Relaxed structures: BaTiO3

In BaTiO3, one Ba atom in 9 was replaced by Mg, Ca or Lu. All runs used one cell of 45 atoms, in which the atoms and the lattice relaxed.

BaTiO3 (R3m), relaxed in HISS+SOC:
{"group": "R3m", "cell": {"a": 5.638, "c": 6.943}, "sites": [["Ba", "3a", 0, 0, 0.9994], ["O", "9b", 0.0073, 0.5036, 0.0154], ["Ti", "3a", 0, 0, 0.4861]]}

Mg substituting for Ba in BaTiO3 (R3m), 1 in 9, relaxed in r2SCAN (doubtful: the result may have an error that comes from the set-up or the analysis):
{"group": "R3", "cell": {"a": 9.792, "c": 20.973}, "sites": [["Ba", "3a", 0, 0, 0.3333], ["Ba", "3a", 0, 0, 0.6666], ["Ba", "9b", 0.0001, 0.6661, 0.1105], ["Ba", "9b", 0.0002, 0.333, 0.5555], ["Mg", "3a", 0, 0, 0.0377], ["O", "9b", 0.0003, 0.1605, 0.0997], ["O", "9b", 0.0014, 0.8371, 0.5501], ["O", "9b", 0.0016, 0.5035, 0.6609], ["O", "9b", 0.003, 0.1736, 0.7725], ["O", "9b", 0.1636, 0.4937, 0.1054], ["O", "9b", 0.1643, 0.8309, 0.3282], ["O", "9b", 0.1644, 0.1636, 0.216], ["O", "9b", 0.1655, 0.8305, 0.6612], ["O", "9b", 0.1663, 0.1658, 0.883], ["Ti", "3a", 0, 0, 0.1726], ["Ti", "3a", 0, 0, 0.5047], ["Ti", "3a", 0, 0, 0.8408], ["Ti", "9b", 0.0024, 0.3338, 0.3909], ["Ti", "9b", 0.0078, 0.6674, 0.6156]]}

Mg substituting for Ba in BaTiO3 (R3m), 1 in 9, relaxed in PBEsol (doubtful: the result may have an error that comes from the set-up or the analysis):
{"group": "R3", "cell": {"a": 9.721, "c": 20.782}, "sites": [["Ba", "3a", 0, 0, 0.3332], ["Ba", "3a", 0, 0, 0.6664], ["Ba", "9b", 0.0001, 0.6669, 0.4437], ["Ba", "9b", 0.0002, 0.3339, 0.222], ["Mg", "3a", 0, 0, 0.036], ["O", "9b", 0, 0.5013, 0.9952], ["O", "9b", 0.0003, 0.1605, 0.1004], ["O", "9b", 0.0011, 0.836, 0.5506], ["O", "9b", 0.0014, 0.5025, 0.6612], ["O", "9b", 0.0026, 0.1719, 0.7729], ["O", "9b", 0.1647, 0.4951, 0.106], ["O", "9b", 0.1653, 0.1646, 0.2164], ["O", "9b", 0.1663, 0.8313, 0.6615], ["O", "9b", "1/6", 0.6671, 0.5498], ["Ti", "3a", 0, 0, 0.1719], ["Ti", "3a", 0, 0, 0.5039], ["Ti", "3a", 0, 0, 0.8394], ["Ti", "9b", 0.0029, 0.3337, 0.3903], ["Ti", "9b", 0.0077, 0.6674, 0.6146]]}

Mg substituting for Ba in BaTiO3 (R3m), 1 in 9, relaxed in HISS+SOC (doubtful: the result may have an error that comes from the set-up or the analysis):
{"group": "R3", "cell": {"a": 9.719, "c": 20.814}, "sites": [["Ba", "3a", 0, 0, 0.3332], ["Ba", "3a", 0, 0, 0.6665], ["Ba", "9b", 0.0001, 0.6662, 0.1105], ["Ba", "9b", 0.0007, 0.3338, 0.2221], ["Mg", "3a", 0, 0, 0.0376], ["O", "9b", 0.0003, 0.1607, 0.1], ["O", "9b", 0.0014, 0.8376, 0.5501], ["O", "9b", 0.0019, 0.5042, 0.6609], ["O", "9b", 0.0029, 0.174, 0.7726], ["O", "9b", 0.1632, 0.4933, 0.1054], ["O", "9b", 0.1641, 0.1631, 0.2162], ["O", "9b", 0.1644, 0.8309, 0.3285], ["O", "9b", 0.1652, 0.83, 0.6612], ["O", "9b", 0.1659, 0.1653, 0.8831], ["Ti", "3a", 0, 0, 0.1724], ["Ti", "3a", 0, 0, 0.5046], ["Ti", "3a", 0, 0, 0.8408], ["Ti", "9b", 0.0028, 0.3339, 0.3908], ["Ti", "9b", 0.0082, 0.6673, 0.6155]]}

Mg substituting for Ba in BaTiO3 (R3m), 1 in 9, relaxed in HSE06 (doubtful: the result may have an error that comes from the set-up or the analysis):
{"group": "R3", "cell": {"a": 9.763, "c": 20.942}, "sites": [["Ba", "3a", 0, 0, 0.3335], ["Ba", "3a", 0, 0, 0.6668], ["Ba", "9b", 0.0001, 0.6663, 0.1108], ["Ba", "9b", 0.0001, 0.3329, 0.5558], ["Mg", "3a", 0, 0, 0.0383], ["O", "9b", 0.0003, 0.1609, 0.0995], ["O", "9b", 0.0014, 0.8376, 0.5497], ["O", "9b", 0.0015, 0.504, 0.6606], ["O", "9b", 0.003, 0.1742, 0.7723], ["O", "9b", 0.1631, 0.4931, 0.1051], ["O", "9b", 0.164, 0.1632, 0.2158], ["O", "9b", 0.1642, 0.8307, 0.3281], ["O", "9b", 0.1649, 0.8302, 0.6609], ["O", "9b", 0.166, 0.1653, 0.8829], ["Ti", "3a", 0, 0, 0.1729], ["Ti", "3a", 0, 0, 0.5051], ["Ti", "3a", 0, 0, 0.8414], ["Ti", "9b", 0.0027, 0.3339, 0.3912], ["Ti", "9b", 0.0078, 0.6673, 0.616]]}

Ca substituting for Ba in BaTiO3 (R3m), 1 in 9, relaxed in r2SCAN:
{"group": "R3", "cell": {"a": 9.791, "c": 20.901}, "sites": [["Ba", "3a", 0, 0, 0.333], ["Ba", "3a", 0, 0, 0.667], ["Ba", "9b", 0.0003, 0.3343, 0.889], ["Ba", "9b", 0.0011, 0.6676, 0.4443], ["Ca", "3a", 0, 0, 0.0119], ["O", "9b", 0.0005, 0.1639, 0.1027], ["O", "9b", 0.0022, 0.8374, 0.5507], ["O", "9b", 0.0025, 0.1724, 0.773], ["O", "9b", 0.0055, 0.5047, 0.6615], ["O", "9b", 0.1624, 0.8291, 0.3283], ["O", "9b", 0.1643, 0.1636, 0.8846], ["O", "9b", 0.1645, 0.4948, 0.1058], ["O", "9b", 0.1649, 0.1633, 0.2165], ["O", "9b", 0.1679, 0.8291, 0.6618], ["Ti", "3a", 0, 0, 0.1703], ["Ti", "3a", 0, 0, 0.5044], ["Ti", "3a", 0, 0, 0.8399], ["Ti", "9b", 0.0016, 0.3348, 0.7257], ["Ti", "9b", 0.0049, 0.667, 0.6155]]}

Ca substituting for Ba in BaTiO3 (R3m), 1 in 9, relaxed in PBEsol:
{"group": "R3", "cell": {"a": 9.721, "c": 20.716}, "sites": [["Ba", "3a", 0, 0, 0.3328], ["Ba", "3a", 0, 0, 0.6667], ["Ba", "9b", 0.0002, 0.3339, 0.8888], ["Ba", "9b", 0.0007, 0.6673, 0.4441], ["Ca", "3a", 0, 0, 0.012], ["O", "9b", 0.0001, 0.5027, 0.9954], ["O", "9b", 0.0005, 0.1634, 0.1032], ["O", "9b", 0.0019, 0.8362, 0.5511], ["O", "9b", 0.0022, 0.171, 0.7734], ["O", "9b", 0.0048, 0.5037, 0.6618], ["O", "9b", 0.1652, 0.1647, 0.8847], ["O", "9b", 0.1654, 0.4961, 0.1063], ["O", "9b", 0.1657, 0.1644, 0.2169], ["O", "9b", 0.1682, 0.8299, 0.6621], ["Ti", "3a", 0, 0, 0.1695], ["Ti", "3a", 0, 0, 0.5035], ["Ti", "3a", 0, 0, 0.8387], ["Ti", "9b", 0.0009, 0.334, 0.7248], ["Ti", "9b", 0.0044, 0.667, 0.6145]]}

Ca substituting for Ba in BaTiO3 (R3m), 1 in 9, relaxed in HISS+SOC:
{"group": "R3", "cell": {"a": 9.719, "c": 20.743}, "sites": [["Ba", "3a", 0, 0, 0.3329], ["Ba", "3a", 0, 0, 0.6669], ["Ba", "9b", 0.0003, 0.3345, 0.8889], ["Ba", "9b", 0.0011, 0.6676, 0.4442], ["Ca", "3a", 0, 0, 0.0109], ["O", "9b", 0.0005, 0.1645, 0.103], ["O", "9b", 0.0022, 0.8377, 0.5507], ["O", "9b", 0.0023, 0.1727, 0.7731], ["O", "9b", 0.0054, 0.5051, 0.6616], ["O", "9b", 0.1621, 0.8287, 0.3284], ["O", "9b", 0.1637, 0.1631, 0.8847], ["O", "9b", 0.1641, 0.4946, 0.1059], ["O", "9b", 0.1645, 0.1629, 0.2166], ["O", "9b", 0.1674, 0.8287, 0.6618], ["Ti", "3a", 0, 0, 0.1701], ["Ti", "3a", 0, 0, 0.5043], ["Ti", "3a", 0, 0, 0.8397], ["Ti", "9b", 0.0016, 0.3348, 0.7256], ["Ti", "9b", 0.0047, 0.667, 0.6154]]}

Ca substituting for Ba in BaTiO3 (R3m), 1 in 9, relaxed in HSE06:
{"group": "R3", "cell": {"a": 9.763, "c": 20.868}, "sites": [["Ba", "3a", 0, 0, 0.3332], ["Ba", "3a", 0, 0, 0.6673], ["Ba", "9b", 0.0002, 0.3344, 0.8893], ["Ba", "9b", 0.0012, 0.6676, 0.4445], ["Ca", "3a", 0, 0, 0.0123], ["O", "9b", 0.0005, 0.1644, 0.1026], ["O", "9b", 0.0023, 0.8379, 0.5504], ["O", "9b", 0.0025, 0.1729, 0.7727], ["O", "9b", 0.0054, 0.505, 0.6613], ["O", "9b", 0.1618, 0.8284, 0.328], ["O", "9b", 0.1639, 0.1632, 0.8843], ["O", "9b", 0.164, 0.4943, 0.1055], ["O", "9b", 0.1644, 0.1628, 0.2162], ["O", "9b", 0.1675, 0.8288, 0.6615], ["Ti", "3a", 0, 0, 0.1708], ["Ti", "3a", 0, 0, 0.5049], ["Ti", "3a", 0, 0, 0.8404], ["Ti", "9b", 0.0017, 0.3348, 0.7262], ["Ti", "9b", 0.005, 0.667, 0.616]]}

Lu substituting for Ba in BaTiO3 (R3m), 1 in 9, relaxed in r2SCAN (doubtful: the result may have an error that comes from the set-up or the analysis):
45
Lattice="-2.7948 -4.8475 -6.8602 2.7991 -5.0923 7.0305 -5.6116 -0.1186 6.9525" pbc="T T T"
Ti -2.777 -4.825 -3.469
O -4.24 -4.112 -2.187
O -1.407 -4.074 -2.21
O -2.775 -6.67 -2.082
Ba -2.82 -4.931 0.093
O -4.235 -2.507 0.107
O -1.312 -7.617 0.187
O -4.179 -7.484 0.188
O 0.001 -5.088 0.182
O -5.759 -5.047 0.177
O -1.412 -2.57 0.152
Ti -5.691 -6.537 1.243
Ti -2.695 -1.576 1.175
Ti -0.02 -6.544 1.283
O -0.004 -8.479 2.436
Ba -5.609 -3.315 2.387
Ba -0.004 -3.323 2.401
O -1.409 -0.946 2.437
Ba -2.799 -8.285 2.463
O -7.012 -5.897 2.507
O -1.398 -5.908 2.455
O -4.214 -5.839 2.465
O -2.798 -3.438 2.475
Ti -2.858 -4.932 3.528
Ba -5.612 -6.596 4.737
Ba -2.82 -1.695 4.691
O -2.833 -6.776 4.848
Ba 0.016 -6.673 4.774
O -1.363 -4.27 4.775
O -4.198 -4.21 4.759
O 1.479 -4.282 4.884
O -5.604 -1.698 4.921
O -4.29 -9.237 4.966
Ti -0.061 -3.323 5.82
Ti -2.743 -8.273 5.907
Ti -5.614 -3.266 5.867
Lu -5.597 -9.514 6.757
Ba -2.794 -5.056 7.048
O -4.286 -7.729 7.133
O 0.136 -5.179 7.137
O -4.201 -2.701 7.103
O -2.811 -3.558 9.449
O -4.206 -6.015 9.45
O -1.407 -5.963 9.459
Ti -2.783 -5.075 10.452

Lu substituting for Ba in BaTiO3 (R3m), 1 in 9, relaxed in PBEsol (doubtful: the result may have an error that comes from the set-up or the analysis):
45
Lattice="-2.7878 -4.8319 -6.8402 2.791 -4.949 6.9208 -5.5928 -0.0558 6.8862" pbc="T T T"
Ti -2.771 -4.807 -3.447
O -4.223 -4.067 -2.204
O -1.4 -4.03 -2.222
O -2.765 -6.551 -2.145
O -1.308 -7.492 0.113
O -4.168 -7.361 0.119
O 0.002 -4.971 0.11
O -5.708 -4.939 0.108
Ba -2.805 -4.869 0.062
O -4.221 -2.461 0.083
O -1.404 -2.505 0.114
Ti -5.662 -6.455 1.195
Ti -0.021 -6.46 1.232
Ti -2.698 -1.575 1.17
Ba -5.592 -3.257 2.343
O -0.005 -8.272 2.359
Ba -2.79 -8.15 2.379
O -6.992 -5.761 2.415
O -1.398 -5.781 2.374
O -4.199 -5.72 2.385
O -2.787 -3.328 2.399
Ba -0.004 -3.256 2.355
O -1.404 -0.884 2.39
Ti -2.845 -4.857 3.473
Ba -5.594 -6.469 4.642
Ba -2.81 -1.643 4.64
O -2.824 -6.597 4.723
Ba 0.015 -6.537 4.681
O -1.361 -4.151 4.682
O -4.185 -4.099 4.673
O -4.277 -9.036 4.831
O 1.475 -4.163 4.797
O -5.586 -1.615 4.82
Ti -2.735 -8.126 5.802
Ti -5.595 -3.207 5.796
Ti -0.059 -3.25 5.758
Lu -5.578 -9.343 6.621
Ba -2.789 -4.93 6.947
O -4.276 -7.543 6.996
O 0.099 -5.006 7.004
O -4.187 -2.572 6.999
O -4.193 -5.824 9.3
O -1.404 -5.782 9.316
O -2.804 -3.383 9.307
Ti -2.776 -4.931 10.328

Lu substituting for Ba in BaTiO3 (R3m), 1 in 9, relaxed in HSE06 (doubtful: the result may have an error that comes from the set-up or the analysis):
45
Lattice="-2.7807 -4.8258 -6.8284 2.7859 -5.1162 7.0306 -5.5872 -0.1408 6.9378" pbc="T T T"
Ti -2.762 -4.807 -3.451
O -4.222 -4.104 -2.166
O -1.402 -4.067 -2.195
O -2.763 -6.675 -2.046
Ba -2.81 -4.923 0.105
O -4.219 -2.507 0.113
O -1.307 -7.614 0.213
O -4.157 -7.49 0.211
O -5.739 -5.058 0.203
O 0 -5.101 0.205
O -1.407 -2.574 0.165
Ti -2.678 -1.573 1.174
Ti -5.668 -6.535 1.259
Ti -0.019 -6.538 1.298
Ba -5.586 -3.317 2.388
Ba -0.005 -3.323 2.402
O -1.407 -0.96 2.438
O -0.004 -8.504 2.455
Ba -2.783 -8.287 2.478
O -6.982 -5.913 2.528
O -1.386 -5.923 2.467
O -4.192 -5.848 2.48
O -2.788 -3.459 2.488
Ti -2.851 -4.935 3.532
Ba -5.587 -6.608 4.744
Ba -2.81 -1.703 4.682
Ba 0.019 -6.683 4.78
O -1.353 -4.288 4.778
O -4.175 -4.23 4.762
O -2.818 -6.802 4.866
O 1.469 -4.301 4.884
O -5.579 -1.722 4.923
O -4.268 -9.254 4.982
Ti -0.064 -3.333 5.812
Ti -2.726 -8.283 5.913
Ti -5.591 -3.278 5.861
Lu -5.569 -9.534 6.777
Ba -2.779 -5.071 7.044
O -4.263 -7.75 7.146
O 0.141 -5.214 7.146
O -4.183 -2.726 7.1
O -4.189 -6.049 9.448
O -2.798 -3.603 9.447
O -1.406 -5.996 9.461
Ti -2.77 -5.104 10.44
